Sr2CaSbBr2Cl (P4/mmm)

Sr2CaSbBr2Cl was modelled from Sr2CaSbBr3 (P4/mmm) by replacing 33.3% of the Br by Cl in an ordered pattern.

Method
The geometry is from r2SCAN (our DFT code, 500 eV cutoff) under symmetry constraints. Single-point runs followed with the hybrid HSE06 (VASP). Values from PBEsol (our DFT code) follow a separate relaxation.

Computing times, on virtual CPUs of a shared AMD EPYC server
Method | k-points | One run
r2SCAN (our DFT code) | 4×4×4 | 32 s on 1 CPU
PBEsol (our DFT code) | 4×4×4 | 16 s on 1 CPU
rMGGAC (VASP) | 4×4×4 | not given
r2SCAN+D4 (our DFT code) | 4×4×4 | 27 s on 1 CPU
HSE06 (VASP) | 3×3×3 | not given
HISS (our DFT code) | 3×3×3 | 44 s on 1 CPU
One run is the wall time to compute the 7-atom cell from scratch, at fixed geometry with those k-points, plus any analysis of its bands, orbitals and charges, which differs between methods.

Spin-orbit coupling is left out of the properties listed below, though the crystal holds Sb. The formation energy's elemental references include the Br2 molecule. A review of the runs doubts the band gap and harmonic-mean electron mass from rMGGAC (VASP), as the run may have ended in a false, metastable or unconverged electronic or spin state.

Structure
data_Sr2CaSbBr2Cl
_symmetry_space_group_name_H-M 'P4/mmm'
_symmetry_Int_Tables_number 123
_cell_length_a 6.306
_cell_length_b 6.306
_cell_length_c 6.232
_cell_angle_alpha 90
_cell_angle_beta 90
_cell_angle_gamma 90
loop_
_atom_site_label
_atom_site_fract_x
_atom_site_fract_y
_atom_site_fract_z
Ca1 0 0 0
Cl1 0.5 0.5 0.5
Br1 0 0.5 0
Sr1 0 0.5 0.5
Sb1 0 0 0.5

Properties
Band gap (eV): r2SCAN gives 1.81, HSE06 gives 2.24, PBEsol gives 1.31
Formation energy (eV/atom): r2SCAN gives −2.115, PBEsol gives −1.866
Volume per atom (Å³): r2SCAN gives 35.41, PBEsol gives 34.12
Mean static permittivity: r2SCAN gives 13.8, PBEsol gives 16.0
Bulk modulus (GPa): PBEsol gives 30
Harmonic-mean electron mass (m_e): r2SCAN gives 0.423, PBEsol gives 0.380

In r2SCAN the gap is direct; the valence edge is mainly Sb p; the conduction edge is mainly Sr d and Ca d.

Stability
At 0 K, r2SCAN finds no imaginary vibration at the zone centre, though the machine-learned potential PET-OMAD-S finds a vibration that is very soft or unstable.